Relaxed structures: TaNb2CrN2

In TaNb2CrN2, one Cr atom in 8 was replaced by Mn or Ni. All runs used one cell of 48 atoms, in which the atoms and the lattice relaxed.

TaNb2CrN2 (P4/nmm), relaxed in r2SCAN+rVV10:
{"group": "P4/nmm", "origin": 2, "cell": {"a": 3.066, "c": 15.429}, "sites": [["Cr", "2c", 0.25, 0.25, 0.0396], ["N", "2c", 0.25, 0.25, 0.1697], ["N", "2c", 0.25, 0.25, 0.7019], ["Nb", "2c", 0.25, 0.25, 0.3193], ["Nb", "2c", 0.25, 0.25, 0.8472], ["Ta", "2c", 0.25, 0.25, 0.557]]}

TaNb2CrN2 (P4/nmm), relaxed in HSE06:
{"group": "P4/nmm", "origin": 2, "cell": {"a": 3.052, "c": 15.426}, "sites": [["Cr", "2c", 0.25, 0.25, 0.0391], ["N", "2c", 0.25, 0.25, 0.1696], ["N", "2c", 0.25, 0.25, 0.7027], ["Nb", "2c", 0.25, 0.25, 0.3182], ["Nb", "2c", 0.25, 0.25, 0.8477], ["Ta", "2c", 0.25, 0.25, 0.5579]]}

Mn substituting for Cr in TaNb2CrN2 (P4/nmm), 1 in 8, relaxed in r2SCAN:
{"group": "I4mm", "cell": {"a": 6.139, "c": 30.953}, "sites": [["Cr", "2a", 0, 0, 0.2303], ["Cr", "4b", 0, 0.5, 0.2302], ["Cr", "8c", 0.2498, 0.2498, 0.2699], ["Mn", "2a", 0, 0, 0.7293], ["N", "2a", 0, 0, 0.1655], ["N", "2a", 0, 0, 0.399], ["N", "2a", 0, 0, 0.6655], ["N", "2a", 0, 0, 0.8987], ["N", "4b", 0, 0.5, 0.1654], ["N", "4b", 0, 0.5, 0.3989], ["N", "8c", 0.2498, 0.2498, 0.6012], ["N", "8c", 0.25, 0.25, 0.8346], ["Nb", "2a", 0, 0, 0.0906], ["Nb", "2a", 0, 0, 0.3264], ["Nb", "2a", 0, 0, 0.5903], ["Nb", "2a", 0, 0, 0.8259], ["Nb", "4b", 0, 0.5, 0.0905], ["Nb", "4b", 0, 0.5, 0.3263], ["Nb", "8c", 0.2497, 0.2497, 0.6737], ["Nb", "8c", 0.2499, 0.2499, 0.9095], ["Ta", "2a", 0, 0, 0.4713], ["Ta", "2a", 0, 0, 0.9713], ["Ta", "4b", 0, 0.5, 0.4713], ["Ta", "8c", 0.2498, 0.2498, 0.0287]]}

Mn substituting for Cr in TaNb2CrN2 (P4/nmm), 1 in 8, relaxed in PBEsol:
{"group": "I4mm", "cell": {"a": 6.118, "c": 30.598}, "sites": [["Cr", "2a", 0, 0, 0.2303], ["Cr", "4b", 0, 0.5, 0.2301], ["Cr", "8c", 0.2498, 0.2498, 0.7699], ["Mn", "2a", 0, 0, 0.7291], ["N", "2a", 0, 0, 0.166], ["N", "2a", 0, 0, 0.3995], ["N", "2a", 0, 0, 0.6657], ["N", "2a", 0, 0, 0.8991], ["N", "4b", 0, 0.5, 0.1658], ["N", "4b", 0, 0.5, 0.3994], ["N", "8c", 0.2497, 0.2497, 0.6007], ["N", "8c", 0.2499, 0.2499, 0.8343], ["Nb", "2a", 0, 0, 0.0919], ["Nb", "2a", 0, 0, 0.3273], ["Nb", "2a", 0, 0, 0.5913], ["Nb", "2a", 0, 0, 0.8265], ["Nb", "4b", 0, 0.5, 0.0917], ["Nb", "4b", 0, 0.5, 0.3271], ["Nb", "8c", 0.2495, 0.2495, 0.6729], ["Nb", "8c", 0.2499, 0.2499, 0.9084], ["Ta", "2a", 0, 0, 0.4715], ["Ta", "2a", 0, 0, 0.9713], ["Ta", "4b", 0, 0.5, 0.4714], ["Ta", "8c", 0.2497, 0.2497, 0.0287]]}

Mn substituting for Cr in TaNb2CrN2 (P4/nmm), 1 in 8, relaxed in r2SCAN+rVV10:
{"group": "I4mm", "cell": {"a": 6.129, "c": 30.854}, "sites": [["Cr", "2a", 0, 0, 0.2304], ["Cr", "4b", 0, 0.5, 0.2302], ["Cr", "8c", 0.2499, 0.2499, 0.2699], ["Mn", "2a", 0, 0, 0.7292], ["N", "2a", 0, 0, 0.1654], ["N", "2a", 0, 0, 0.399], ["N", "2a", 0, 0, 0.6654], ["N", "2a", 0, 0, 0.8987], ["N", "4b", 0, 0.5, 0.1653], ["N", "4b", 0, 0.5, 0.399], ["N", "8c", 0.2498, 0.2498, 0.6012], ["N", "8c", 0.25, 0.25, 0.8347], ["Nb", "2a", 0, 0, 0.0906], ["Nb", "2a", 0, 0, 0.3265], ["Nb", "2a", 0, 0, 0.5902], ["Nb", "2a", 0, 0, 0.8259], ["Nb", "4b", 0, 0.5, 0.0905], ["Nb", "4b", 0, 0.5, 0.3264], ["Nb", "8c", 0.2497, 0.2497, 0.6736], ["Nb", "8c", 0.2499, 0.2499, 0.9096], ["Ta", "2a", 0, 0, 0.4714], ["Ta", "2a", 0, 0, 0.9714], ["Ta", "4b", 0, 0.5, 0.4714], ["Ta", "8c", 0.2498, 0.2498, 0.0286]]}

Mn substituting for Cr in TaNb2CrN2 (P4/nmm), 1 in 8, relaxed in HSE06:
{"group": "I4mm", "cell": {"a": 6.102, "c": 30.857}, "sites": [["Cr", "2a", 0, 0, 0.2306], ["Cr", "4b", 0, 0.5, 0.2304], ["Cr", "8c", 0.2496, 0.2496, 0.2697], ["Mn", "2a", 0, 0, 0.7293], ["N", "2a", 0, 0, 0.1653], ["N", "2a", 0, 0, 0.3987], ["N", "2a", 0, 0, 0.6651], ["N", "2a", 0, 0, 0.8984], ["N", "4b", 0, 0.5, 0.1653], ["N", "4b", 0, 0.5, 0.3986], ["N", "8c", 0.2499, 0.2499, 0.6016], ["N", "8c", 0.2499, 0.2499, 0.8348], ["Nb", "2a", 0, 0, 0.0912], ["Nb", "2a", 0, 0, 0.3263], ["Nb", "2a", 0, 0, 0.5907], ["Nb", "2a", 0, 0, 0.8257], ["Nb", "4b", 0, 0.5, 0.091], ["Nb", "4b", 0, 0.5, 0.3261], ["Nb", "8c", 0.2499, 0.2499, 0.6739], ["Nb", "8c", 0.2499, 0.2499, 0.409], ["Ta", "2a", 0, 0, 0.4711], ["Ta", "2a", 0, 0, 0.9709], ["Ta", "4b", 0, 0.5, 0.471], ["Ta", "8c", 0.2497, 0.2497, 0.0291]]}

Ni substituting for Cr in TaNb2CrN2 (P4/nmm), 1 in 8, relaxed in r2SCAN:
{"group": "I4mm", "cell": {"a": 6.155, "c": 30.833}, "sites": [["Cr", "2a", 0, 0, 0.2309], ["Cr", "4b", 0, 0.5, 0.2307], ["Cr", "8c", 0.2442, 0.2442, 0.2697], ["N", "2a", 0, 0, 0.1663], ["N", "2a", 0, 0, 0.3995], ["N", "2a", 0, 0, 0.6652], ["N", "2a", 0, 0, 0.898], ["N", "4b", 0, 0.5, 0.1658], ["N", "4b", 0, 0.5, 0.3991], ["N", "8c", 0.2489, 0.2489, 0.8345], ["N", "8c", 0.2495, 0.2495, 0.6011], ["Nb", "2a", 0, 0, 0.0919], ["Nb", "2a", 0, 0, 0.3273], ["Nb", "2a", 0, 0, 0.5903], ["Nb", "2a", 0, 0, 0.8243], ["Nb", "4b", 0, 0.5, 0.0905], ["Nb", "4b", 0, 0.5, 0.3266], ["Nb", "8c", 0.2478, 0.2478, 0.6734], ["Nb", "8c", 0.2496, 0.2496, 0.9093], ["Ni", "2a", 0, 0, 0.7281], ["Ta", "2a", 0, 0, 0.4716], ["Ta", "2a", 0, 0, 0.9711], ["Ta", "4b", 0, 0.5, 0.4714], ["Ta", "8c", 0.249, 0.249, 0.0287]]}

Ni substituting for Cr in TaNb2CrN2 (P4/nmm), 1 in 8, relaxed in PBEsol:
{"group": "I4mm", "cell": {"a": 6.127, "c": 30.555}, "sites": [["Cr", "2a", 0, 0, 0.2309], ["Cr", "4b", 0, 0.5, 0.2306], ["Cr", "8c", 0.2442, 0.2442, 0.2697], ["N", "2a", 0, 0, 0.1676], ["N", "2a", 0, 0, 0.4001], ["N", "2a", 0, 0, 0.6653], ["N", "2a", 0, 0, 0.8978], ["N", "4b", 0, 0.5, 0.1661], ["N", "4b", 0, 0.5, 0.3995], ["N", "8c", 0.2484, 0.2484, 0.6005], ["N", "8c", 0.2491, 0.2491, 0.834], ["Nb", "2a", 0, 0, 0.0956], ["Nb", "2a", 0, 0, 0.328], ["Nb", "2a", 0, 0, 0.5917], ["Nb", "2a", 0, 0, 0.8247], ["Nb", "4b", 0, 0.5, 0.0919], ["Nb", "4b", 0, 0.5, 0.3272], ["Nb", "8c", 0.247, 0.247, 0.6726], ["Nb", "8c", 0.2492, 0.2492, 0.9079], ["Ni", "2a", 0, 0, 0.7282], ["Ta", "2a", 0, 0, 0.4716], ["Ta", "2a", 0, 0, 0.9705], ["Ta", "4b", 0, 0.5, 0.4713], ["Ta", "8c", 0.2478, 0.2478, 0.029]]}

Ni substituting for Cr in TaNb2CrN2 (P4/nmm), 1 in 8, relaxed in r2SCAN+rVV10:
{"group": "I4mm", "cell": {"a": 6.143, "c": 30.754}, "sites": [["Cr", "2a", 0, 0, 0.2309], ["Cr", "4b", 0, 0.5, 0.2307], ["Cr", "8c", 0.2443, 0.2443, 0.2697], ["N", "2a", 0, 0, 0.1662], ["N", "2a", 0, 0, 0.3995], ["N", "2a", 0, 0, 0.6651], ["N", "2a", 0, 0, 0.8979], ["N", "4b", 0, 0.5, 0.1657], ["N", "4b", 0, 0.5, 0.3991], ["N", "8c", 0.2489, 0.2489, 0.8346], ["N", "8c", 0.2495, 0.2495, 0.6011], ["Nb", "2a", 0, 0, 0.0919], ["Nb", "2a", 0, 0, 0.3273], ["Nb", "2a", 0, 0, 0.5904], ["Nb", "2a", 0, 0, 0.8242], ["Nb", "4b", 0, 0.5, 0.0905], ["Nb", "4b", 0, 0.5, 0.3266], ["Nb", "8c", 0.2479, 0.2479, 0.6734], ["Nb", "8c", 0.2495, 0.2495, 0.9093], ["Ni", "2a", 0, 0, 0.7282], ["Ta", "2a", 0, 0, 0.4716], ["Ta", "2a", 0, 0, 0.9711], ["Ta", "4b", 0, 0.5, 0.4715], ["Ta", "8c", 0.249, 0.249, 0.0287]]}

Ni substituting for Cr in TaNb2CrN2 (P4/nmm), 1 in 8, relaxed in HSE06:
{"group": "I4mm", "cell": {"a": 6.121, "c": 30.707}, "sites": [["Cr", "2a", 0, 0, 0.2318], ["Cr", "4b", 0, 0.5, 0.2308], ["Cr", "8c", 0.2417, 0.2417, 0.2693], ["N", "2a", 0, 0, 0.1672], ["N", "2a", 0, 0, 0.3995], ["N", "2a", 0, 0, 0.6655], ["N", "2a", 0, 0, 0.8973], ["N", "4b", 0, 0.5, 0.1656], ["N", "4b", 0, 0.5, 0.3988], ["N", "8c", 0.2481, 0.2481, 0.8346], ["N", "8c", 0.2495, 0.2495, 0.6015], ["Nb", "2a", 0, 0, 0.0928], ["Nb", "2a", 0, 0, 0.3276], ["Nb", "2a", 0, 0, 0.5907], ["Nb", "2a", 0, 0, 0.8231], ["Nb", "4b", 0, 0.5, 0.0909], ["Nb", "4b", 0, 0.5, 0.3265], ["Nb", "8c", 0.2468, 0.2468, 0.6733], ["Nb", "8c", 0.2494, 0.2494, 0.9088], ["Ni", "2a", 0, 0, 0.7279], ["Ta", "2a", 0, 0, 0.4713], ["Ta", "2a", 0, 0, 0.9708], ["Ta", "4b", 0, 0.5, 0.4712], ["Ta", "8c", 0.2489, 0.2489, 0.0292]]}
